Relaxed structures: SnBrI3

Hydrostatic pressure was applied to SnBrI3. The atoms and the lattice relaxed at each pressure.

SnBrI3 (P21), relaxed in r2SCAN+D3(BJ) (VASP):
{"group": "P2_1", "cell": {"a": 7.255, "b": 7.188, "c": 8.662, "beta": 91.35}, "sites": [["Br", "2a", 0.1585, 0.6096, 0.7366], ["I", "2a", 0.1832, 0.6306, 0.2269], ["I", "2a", 0.3327, 0.1038, 0.5304], ["I", "2a", 0.3415, 0.1605, 0.033], ["Sn", "2a", 0.1647, 0.9994, 0.2669]]}

SnBrI3 (P21), relaxed in HSE06+D3(BJ) (our DFT code):
{"group": "P2_1", "cell": {"a": 7.092, "b": 6.96, "c": 8.42, "beta": 90.65}, "sites": [["Br", "2a", 0.1696, 0.6186, 0.7444], ["I", "2a", 0.1784, 0.6179, 0.24], ["I", "2a", 0.3335, 0.1233, 0.5181], ["I", "2a", 0.3368, 0.1454, 0.0093], ["Sn", "2a", 0.157, 0.9987, 0.2578]]}

SnBrI3 (P21), relaxed in LDA (CP2K):
{"group": "P2_1", "cell": {"a": 6.88, "b": 7.127, "c": 8.362, "beta": 91.36}, "sites": [["Br", "2a", 0.1862, 0.5963, 0.719], ["I", "2a", 0.1949, 0.6346, 0.2075], ["I", "2a", 0.3354, 0.1876, 0.0454], ["I", "2a", 0.345, 0.0868, 0.5498], ["Sn", "2a", 0.1566, 0.9987, 0.2793]]}

SnBrI3 (P21), at 1 GPa, relaxed in rVV10 (our DFT code):
{"group": "P2_1", "cell": {"a": 6.933, "b": 6.854, "c": 8.288, "beta": 90.95}, "sites": [["Br", "2a", 0.1953, 0.6256, 0.7381], ["I", "2a", 0.1815, 0.6029, 0.2281], ["I", "2a", 0.3384, 0.1219, 0.5368], ["I", "2a", 0.339, 0.1565, 0.0132], ["Sn", "2a", 0.1458, 0.997, 0.2677]]}

SnBrI3 (P21), at 1 GPa, relaxed in LDA (CP2K):
{"group": "P2_1", "cell": {"a": 6.772, "b": 6.779, "c": 8.108, "beta": 91.07}, "sites": [["Br", "2a", 0.194, 0.6183, 0.7302], ["I", "2a", 0.1837, 0.611, 0.2181], ["I", "2a", 0.3413, 0.169, 0.0264], ["I", "2a", 0.343, 0.1084, 0.5457], ["Sn", "2a", 0.1477, 0.9972, 0.275]]}

SnBrI3 (P21), at 2 GPa, relaxed in rVV10 (our DFT code):
{"group": "P2_1", "cell": {"a": 6.818, "b": 6.719, "c": 8.15, "beta": 90.57}, "sites": [["Br", "2a", 0.2051, 0.6316, 0.7425], ["I", "2a", 0.1807, 0.5948, 0.2349], ["I", "2a", 0.3374, 0.1495, 0.0014], ["I", "2a", 0.3376, 0.1313, 0.531], ["Sn", "2a", 0.1395, 0.9967, 0.2627]]}

SnBrI3 (P21), at 2 GPa, relaxed in LDA (CP2K):
{"group": "P2_1", "cell": {"a": 6.671, "b": 6.61, "c": 7.973, "beta": 90.77}, "sites": [["Br", "2a", 0.2034, 0.6275, 0.7362], ["I", "2a", 0.1811, 0.5994, 0.2246], ["I", "2a", 0.3399, 0.1593, 0.0148], ["I", "2a", 0.3412, 0.1214, 0.5404], ["Sn", "2a", 0.1402, 0.9963, 0.2713]]}

SnBrI3 (P21), at 3 GPa, relaxed in rVV10 (our DFT code):
{"group": "P2_1", "cell": {"a": 6.731, "b": 6.626, "c": 8.044, "beta": 90.33}, "sites": [["Br", "2a", 0.2125, 0.6356, 0.7455], ["I", "2a", 0.1806, 0.5897, 0.2399], ["I", "2a", 0.3363, 0.1458, 0.9936], ["I", "2a", 0.3371, 0.1366, 0.5273], ["Sn", "2a", 0.1346, 0.9963, 0.259]]}

SnBrI3 (P21), at 3 GPa, relaxed in LDA (CP2K):
{"group": "P2_1", "cell": {"a": 6.589, "b": 6.504, "c": 7.868, "beta": 90.56}, "sites": [["Br", "2a", 0.2107, 0.6332, 0.7396], ["I", "2a", 0.1802, 0.5924, 0.2289], ["I", "2a", 0.3385, 0.1536, 0.0072], ["I", "2a", 0.3402, 0.1294, 0.537], ["Sn", "2a", 0.1347, 0.9954, 0.2688]]}

SnBrI3 (P21), at 4 GPa, relaxed in rVV10 (our DFT code):
{"group": "P2_1", "cell": {"a": 6.665, "b": 6.554, "c": 7.952, "beta": 90.33}, "sites": [["Br", "2a", 0.2172, 0.6388, 0.7452], ["I", "2a", 0.18, 0.5857, 0.2388], ["I", "2a", 0.3362, 0.1459, 0.9931], ["I", "2a", 0.3376, 0.1383, 0.5298], ["Sn", "2a", 0.1313, 0.9952, 0.2607]]}

SnBrI3 (P21), at 4 GPa, relaxed in LDA (CP2K):
{"group": "P2_1", "cell": {"a": 6.524, "b": 6.425, "c": 7.781, "beta": 90.42}, "sites": [["Br", "2a", 0.2164, 0.6374, 0.7417], ["I", "2a", 0.1799, 0.5875, 0.2311], ["I", "2a", 0.3374, 0.1504, 0.0027], ["I", "2a", 0.3398, 0.1342, 0.5357], ["Sn", "2a", 0.1304, 0.9944, 0.2679]]}
